Crystal record: W3NbS2Se6 (P3m1)

This crystal was built from W3MoS2Se6 (P3m1; itself made from WSe2 by substitution) by replacing Mo by Nb.

The geometry is from PBE+D3(BJ) (GPAW, 550 eV cutoff) under symmetry constraints.

Computing times, on virtual CPUs of a shared server
Method | k-points | One run
PBE+D3(BJ) (GPAW) | 12×12×1 | 91 s on 6 CPUs
One run is the wall time to compute the 12-atom cell from scratch, at fixed geometry with those k-points, plus any analysis of its bands, orbitals and charges, which differs between methods.

The density of states is a broadened average over interpolated bands, and can be 20% or more from the value at the Fermi level itself. The formation energy's elemental references include the S8 molecule.

The crystal is trigonal (P3m1). Its primitive cell in extended XYZ format, in Å:
12
Lattice="1.6383 2.8376 0 -3.2766 0 0 0 0 25.1275" pbc="T T T"
S -1.638 0.946 4.799
S 0 0 10.977
Se -1.638 0.946 13.898
Se 0 0 20.317
Se -1.638 0.946 17.364
Se 0 0 23.688
Se -1.638 0.946 1.583
Se 0 0 7.763
Nb 0 0 15.631
W -1.638 0.946 22.004
W 0 0 3.28
W -1.638 0.946 9.461

Property | PBE+D3(BJ)
Formation energy (eV/atom) | −0.716
Volume per atom (Å³) | 19.47
Density of states within 0.4 eV of E_F (states/eV per atom) | 0.21

It has no band gap in PBE+D3(BJ), and the states at the Fermi level are mainly Nb d and Se p.